Relaxed structures: BiSbTe3

In a sheet of BiSbTe3, a fraction x of the Te atoms was replaced by Se. Every composition used one cell of 10 atoms with 6 of these sites, and the atoms and the in-plane lattice relaxed.

A sheet of Bi2Sb2Te5Se, relaxed in PBEsol (VASP):
10
Lattice="0 7.366 0 -4.2474 0 0 0 0 20.4215" pbc="T T F"
Te 0 4.915 6.439
Se -2.124 1.219 6.699
Sb 0 2.415 8.132
Sb -2.124 6.191 8.091
Te -2.124 3.686 10.054
Te 0 7.362 10.1
Bi -2.124 1.232 12.155
Bi 0 4.9 12.171
Te 0 2.455 13.947
Te -2.124 6.139 13.937

A sheet of BiSbTeSe2, relaxed in PBEsol (VASP):
10
Lattice="0 7.1457 0 -4.1333 0 0 0 0 20.144" pbc="T T F"
Te -2.067 1.197 6.261
Se 0 4.788 6.661
Sb 0 2.39 8.009
Sb -2.067 5.988 8.159
Te -2.067 3.573 10.012
Se 0 7.141 9.989
Bi -2.067 1.116 11.994
Bi 0 4.799 12.081
Se 0 2.347 13.522
Se -2.067 5.963 13.661

A sheet of Bi2Sb2TeSe5, relaxed in PBEsol (VASP):
10
Lattice="0 7.0898 0 -4.0933 0 0 0 0 20.0746" pbc="T T F"
Se -2.047 1.176 6.45
Se 0 4.746 6.563
Sb 0 2.33 7.962
Sb -2.047 5.966 8.04
Se 0 0.001 9.927
Te -2.047 3.55 9.942
Bi -2.047 1.118 11.931
Bi 0 4.763 12.05
Se 0 2.334 13.498
Se -2.047 5.92 13.642
